SnSi3O8 (Fmm2)

SnSi3O8 was modelled from GeSi3O8 (Fmm2; itself made from SiO2 by substitution) by replacing Ge by Sn.

GPAW relaxed the cell in PBE, with GPAW's PBE PAW data sets, plane waves to 800 eV, Gaussian smearing of 0.02 eV. That geometry also served for the hybrid HSE06@PBE (GPAW). A copy was also relaxed with the machine-learned potential MACE-MPA-0.

Computing times, on virtual CPUs of a shared server
Method | k-points | One run
PBE (GPAW) | 5×5×5 | 4.6 min on 4 CPUs
HSE06@PBE (GPAW) | 3×3×3 | 5.7 min on 4 CPUs
MACE-MPA-0 | n/a | under 1 s on 1 CPU
One run is the wall time to compute the 12-atom cell from scratch, at fixed geometry with those k-points, plus any analysis of its bands, orbitals and charges, which differs between methods.

A machine-learned potential finds that this structure, once disturbed, distorts and gains at least 35 meV per atom.

data_SnSi3O8
_symmetry_space_group_name_H-M 'Fmm2'
_symmetry_Int_Tables_number 42
_cell_length_a 5.474
_cell_length_b 13.103
_cell_length_c 13.737
_cell_angle_alpha 90
_cell_angle_beta 90
_cell_angle_gamma 90
loop_
_atom_site_label
_atom_site_fract_x
_atom_site_fract_y
_atom_site_fract_z
O1 0.25 0.25 0.0152
O2 0.2387 0 0.2349
O3 0 0.101 0.0965
O4 0 0.3744 0.4001
Si1 0 0.1819 0.0069
Si2 0 0 0.1661
Sn1 0 0 0.8265

Si has 4 O at 1.61 to 1.64 Å; Sn has 4 O at 1.90 to 1.93 Å.

At 0 K, MACE-MPA-0 finds it unstable, with imaginary vibration at the zone centre (down to 136i cm⁻¹).

Property | Method and value
Band gap (eV) | PBE gives 3.35, HSE06@PBE gives 5.24
Formation energy (eV/atom) | PBE gives −2.304, MACE-MPA-0 gives −2.553
Volume per atom (Å³) | PBE gives 20.53, MACE-MPA-0 gives 20.21

In PBE the gap is nearly direct; the valence edge is mainly O p; the conduction edge is mainly Sn s, O s and O p. mBJ in the program VASP has no result, as it failed a test of convergence.